Crystal record: TaAu (Pmma)

TaAu was modelled from ZrAu (Pmma) by replacing Zr by Ta.

Our DFT code relaxed the cell in r2SCAN, with our DFT code's soft PAW datasets, plane waves to 500 eV, Gaussian smearing of 0.1 eV. A copy was also relaxed with PBEsol (our DFT code).

Computing times, on virtual CPUs of a shared AMD EPYC server
Method | k-points | One run
r2SCAN (our DFT code) | 8×13×8 | 50 s on 1 CPU
PBEsol (our DFT code) | 8×13×8 | 33 s on 1 CPU
HLE17 (VASP) | 8×13×8 | not given
r2SCAN+SOC (our DFT code) | 8×13×8 | 84 s on 4 CPUs
HSE06 (our DFT code) | 7×11×7 | 42 s on 4 CPUs
One run is the wall time to compute the 4-atom cell from scratch, at fixed geometry with those k-points, plus any analysis of its bands, orbitals and charges, which differs between methods.

The plasma energy is the unscreened one, from the bands' slopes on the Fermi surface, which was sampled on a fine grid of its own, and not on the k-mesh. It is not the plasmon's energy, which is shifted by transitions between bands. Among metals that have been measured, Drude fits to optical data mostly come within 10% of such values for simple and noble metals. They are up to about 40% lower for transition metals and their compounds, and lower still for strongly correlated ones. The mean over directions is a root mean square. Spin-orbit coupling can matter with Au and Ta: in tests on metals with 5d elements, it lowered the plasma energy by 5% typically and 17% at most. The product ρλ of resistivity and mean free path follows from the Fermi surface alone, which was sampled on a fine grid of its own, and not on the k-mesh. It assumes one mean free path λ for all electrons, and gives neither ρ nor λ by itself. The smaller it is, the less resistivity a thin film's or wire's surfaces add. As a guide to real films it is rough: among metals that have been measured, fits to resistivity against thickness match it for some, and are larger for most, at times tenfold. The mean over directions is a harmonic one. Spin-orbit coupling can matter with Au and Ta: in tests on W and Pt, it raised ρλ by 10 to 25%.

Property | Method and value
Formation energy (eV/atom) | r2SCAN gives −0.016, PBEsol gives −0.063
Volume per atom (Å³) | r2SCAN gives 17.25, PBEsol gives 16.92
Drude plasma energy (mean over directions), in eV | r2SCAN gives 5.58, PBEsol gives 5.56
Resistivity times mean free path, ρλ (mean over directions), in 10⁻¹⁶ Ω m² | r2SCAN gives 9.02, PBEsol gives 8.83

It has no band gap in r2SCAN, and the states at the Fermi level are mainly Ta d. It has none in HSE06 either.

At 0 K, PBEsol finds no imaginary vibration at the zone centre.

{"space_group": "Pmma (No. 51)", "abc_angstrom": [4.675, 2.885, 5.115], "angles": [90, 90, 90], "sites": [["Ta", "2e", 0.75, 0, 0.1668], ["Au", "2f", 0.25, 0.5, 0.3365]]}